Crystal record: InPSTe2 (Imm2)

This crystal was built from BiSbSTe2 (Imm2; itself made from Sb2Te3 by substitution) by replacing Bi by In, then replacing Sb by P.

Method
VASP relaxed the cell in PBEsol, with PBE PAW potentials (P, S, In_d, Te), a 450 eV cutoff, Gaussian smearing of 0.1 eV. That geometry also served for the hybrid HSE06 (VASP). A copy was also relaxed with the machine-learned potential MACE-MPA-0.

Computing times, on virtual CPUs of a shared Intel Xeon server
Method | k-points | One run
PBEsol (VASP) | 8×8×8 | 3.4 min on 4 CPUs
r2SCAN (VASP) | 8×8×8 | 5.8 min on 4 CPUs
HSE06 (VASP) | 8×8×8 | 2.4 h on 16 CPUs
MACE-MPA-0 | n/a | under 1 s on 1 CPU
One run is the wall time to compute the 10-atom cell from scratch, at fixed geometry with those k-points, plus any analysis of its bands, orbitals and charges, which differs between methods. HSE06 (VASP) takes its exact exchange from every second k-point along each axis.

A machine-learned potential finds that this structure, once disturbed, distorts and gains at least 37 meV per atom. In a related crystal, the density of states at E_F still moved on a denser k-mesh. The formation energy's elemental references include orthorhombic P and the S8 molecule. HSE06 tends to make a metal's bands too wide and its moments too large, so a GGA is often nearer to measurement. The density of states is a broadened average over interpolated bands, and can be 20% or more from the value at the Fermi level itself.

Structure
The crystal is orthorhombic (Imm2). Its primitive cell in fractional coordinates:
a, b, c = 3.894, 5.722, 11.917 Å; α, β, γ = 103.89°, 99.4°, 90°
S 0.2987 0.2987 0.5974
S 0.7133 0.7133 0.4265
P 0.8826 0.3826 0.7653
P 0.3001 0.8001 0.6002
Te 0.8778 0.8778 0.7557
Te 0.1184 0.1184 0.2368
Te 0.464 0.464 0.928
Te 0.493 0.993 0.986
In 0.1346 0.6346 0.2692
In 0.7175 0.2175 0.4349

Stability
At 0 K, MACE-MPA-0 finds it unstable, with imaginary vibration at the zone centre (down to 232i cm⁻¹). In PBEsol it is unstable against its elements.

Properties
Formation energy (eV/atom): PBEsol gives 0.028, MACE-MPA-0 gives 0.045
Volume per atom (Å³): PBEsol gives 25.41, MACE-MPA-0 gives 28.13
Density of states at E_F (states/eV per atom): PBEsol gives 0.42, HSE06 gives 0.29

It has no band gap in PBEsol. It has none in HSE06 either.